Relaxed structures: ReAg2Cl6

In ReAg2Cl6, every Ag atom was replaced by Li, Na or Au. Each began in the structure of ReAg2Cl6, and the atoms and the lattice relaxed within its symmetry.

ReNa2Cl6 (R-3), held on the lattice of ReAg2Cl6, spin-polarized, relaxed in rVV10:
{"group": "R-3", "cell": {"a": 6.563, "c": 16.894}, "sites": [["Cl", "18f", 0.0088, 0.5996, 0.2485], ["Na", "6c", 0, 0, 0.2835], ["Re", "3b", 0, 0, 0.5]]}
